Relaxed structures: Pb3CdSnS5

One point defect at a time was put into Pb3CdSnS5: Pb vacancy (site 2 of 3); H interstitial. The perfect cell has 30 atoms. Its lattice was held, and the atoms relaxed.

Pb3CdSnS5 (Cm), relaxed in r2SCAN (VASP):
{"group": "Cm", "cell": {"a": 7.148, "b": 4.127, "c": 17.035, "beta": 98.04}, "sites": [["Cd", "2a", 0.3996, 0, 0.1991], ["Pb", "2a", 0.0027, 0, 0.0075], ["Pb", "2a", 0.1998, 0, 0.5998], ["Pb", "2a", 0.2968, 0.5, 0.3906], ["S", "2a", 0.0942, 0, 0.2847], ["S", "2a", 0.2046, 0.5, 0.1126], ["S", "2a", 0.3003, 0, 0.9018], ["S", "2a", 0.4014, 0.5, 0.705], ["S", "2a", 0.4982, 0, 0.495], ["Sn", "2a", 0.1024, 0.5, 0.8038]]}

Pb3CdSnS5 (Cm), relaxed in PBEsol (VASP):
{"group": "Cm", "cell": {"a": 7.072, "b": 4.083, "c": 16.806, "beta": 98.06}, "sites": [["Cd", "2a", 0.3996, 0, 0.199], ["Pb", "2a", 0.0026, 0, 0.0076], ["Pb", "2a", 0.1998, 0, 0.5997], ["Pb", "2a", 0.2968, 0.5, 0.3904], ["S", "2a", 0.0942, 0, 0.2844], ["S", "2a", 0.2048, 0.5, 0.1129], ["S", "2a", 0.3001, 0, 0.9018], ["S", "2a", 0.4015, 0.5, 0.7052], ["S", "2a", 0.4985, 0, 0.4949], ["Sn", "2a", 0.102, 0.5, 0.804]]}

A neutral Pb vacancy (site 2 of 3) in Pb3CdSnS5 (Cm), 30-atom cell, relaxed in r2SCAN (VASP):
29
Lattice="-6.1908 3.5742 0 6.1908 3.5742 0 -2.0636 -1.1914 -16.8673" pbc="T T T"
Pb -4.116 2.389 -16.721
Pb -0.028 2.393 -16.738
Pb -2.069 5.928 -16.738
S -2.064 3.574 -15.156
S -0.043 -0.024 -14.99
S 2.021 3.549 -14.99
Cd -2.063 1.131 -13.412
Cd 2.012 1.222 -13.412
Cd 0.048 4.794 -13.4
S -4.071 2.415 -12.189
S -0.045 2.385 -12.081
S -2.084 5.917 -12.081
Pb 0.033 0.031 -10.176
Pb -2.083 3.563 -10.176
Pb 2.107 3.587 -10.176
S -1.982 1.134 -8.567
S 2.055 1.291 -8.567
S -0.078 4.721 -8.435
Pb 0.025 2.437 -6.817
Pb -2.005 5.951 -6.817
S -6.234 3.373 -4.801
S 1.867 3.637 -4.801
S -1.805 3.723 -4.808
Sn -2.04 1.159 -3.396
Sn 2.048 1.228 -3.396
Sn 0.021 4.778 -3.347
S -0.015 2.608 -1.811
S -1.876 5.832 -1.811
S 1.827 5.821 -1.752

A neutral Pb vacancy (site 2 of 3) in Pb3CdSnS5 (Cm), 30-atom cell, relaxed in PBEsol (VASP):
29
Lattice="-6.1248 3.5362 0 6.1248 3.5362 0 -2.0416 -1.1787 -16.6402" pbc="T T T"
Pb -4.076 2.362 -16.503
Pb -0.005 2.359 -16.517
Pb -2.043 5.888 -16.517
S -2.016 3.551 -14.912
S -0.038 -0.006 -14.778
S 2.017 3.506 -14.778
Cd -2.048 1.13 -13.241
Cd 1.996 1.198 -13.241
Cd 0.019 4.726 -13.236
S -4.054 2.375 -12.022
S -0.048 2.356 -11.914
S -2.067 5.852 -11.914
Pb -6.112 3.542 -10.052
Pb 2.053 3.544 -10.052
Pb -2.073 3.518 -10.04
S -1.982 1.119 -8.436
S 2.02 1.26 -8.436
S -0.082 4.668 -8.334
Pb 0.01 2.375 -6.719
Pb -2.021 5.894 -6.719
S -6.15 3.374 -4.778
S 1.889 3.596 -4.778
S -1.8 3.675 -4.744
Sn -2.023 1.163 -3.344
Sn 2.037 1.202 -3.344
Sn 0.045 4.741 -3.32
S -0.01 2.573 -1.763
S -1.86 5.778 -1.763
S -4.245 2.264 -1.707

A neutral H interstitial in Pb3CdSnS5 (Cm), 30-atom cell, relaxed in r2SCAN (VASP):
31
Lattice="-6.1908 3.5742 0 6.1908 3.5742 0 -2.0636 -1.1914 -16.8673" pbc="T T T"
Pb -4.163 2.448 -16.699
Pb -0.065 2.384 -16.699
Pb 4.046 2.418 -16.705
S -2.124 3.634 -14.951
S 2.051 3.553 -14.982
S -0.097 -0.014 -14.928
Cd -2.094 1.201 -13.522
Cd 2.033 1.198 -13.52
Cd -0.026 4.773 -13.53
S -4.105 2.375 -12.07
S -0.003 2.418 -12.075
S 4.102 2.383 -12.021
Pb 2.068 3.544 -10.336
Pb -6.17 3.551 -10.327
Pb -2.05 3.575 -10.34
S -2.003 1.152 -8.55
S -4.144 4.747 -8.498
S 0.007 4.795 -8.507
Pb -3.96 2.261 -6.941
Pb 0.046 2.403 -6.811
Pb -2.059 5.887 -6.823
S -6.021 3.48 -5.206
S -2.115 3.591 -4.884
S 2.007 3.588 -4.899
H -0.858 0.41 -4.425
Sn 2.123 1.305 -3.309
Sn -0.041 4.669 -3.318
Sn -2.283 1.368 -3.087
S -4.118 2.354 -1.614
S 3.999 2.412 -1.618
S -0.11 2.458 -1.636

A neutral H interstitial in Pb3CdSnS5 (Cm), 30-atom cell, relaxed in PBEsol (VASP):
31
Lattice="-6.1248 3.5362 0 6.1248 3.5362 0 -2.0416 -1.1787 -16.6402" pbc="T T T"
Pb -4.118 2.414 -16.475
Pb -0.064 2.356 -16.473
Pb 4 2.398 -16.479
S 2.01 3.529 -14.771
S -2.09 3.563 -14.752
S -0.063 -0.007 -14.74
Cd -2.065 1.186 -13.335
Cd 2.016 1.183 -13.332
Cd -0.022 4.721 -13.338
S -4.065 2.353 -11.912
S 0.001 2.378 -11.912
S 4.075 2.361 -11.89
Pb -6.1 3.515 -10.191
Pb -2.031 3.537 -10.188
Pb 2.045 3.509 -10.186
S -1.972 1.142 -8.438
S -4.088 4.705 -8.39
S 0.006 4.724 -8.402
Pb -3.928 2.245 -6.844
Pb 0.034 2.386 -6.699
Pb -2.047 5.832 -6.713
S -5.932 3.43 -5.081
S -2.09 3.53 -4.861
S 2.017 3.567 -4.864
H -0.882 0.421 -4.336
Sn 2.066 1.281 -3.252
Sn -0.063 4.645 -3.262
Sn -2.293 1.354 -3.057
S -4.141 2.367 -1.598
S -0.077 2.381 -1.629
S 4.012 2.396 -1.621
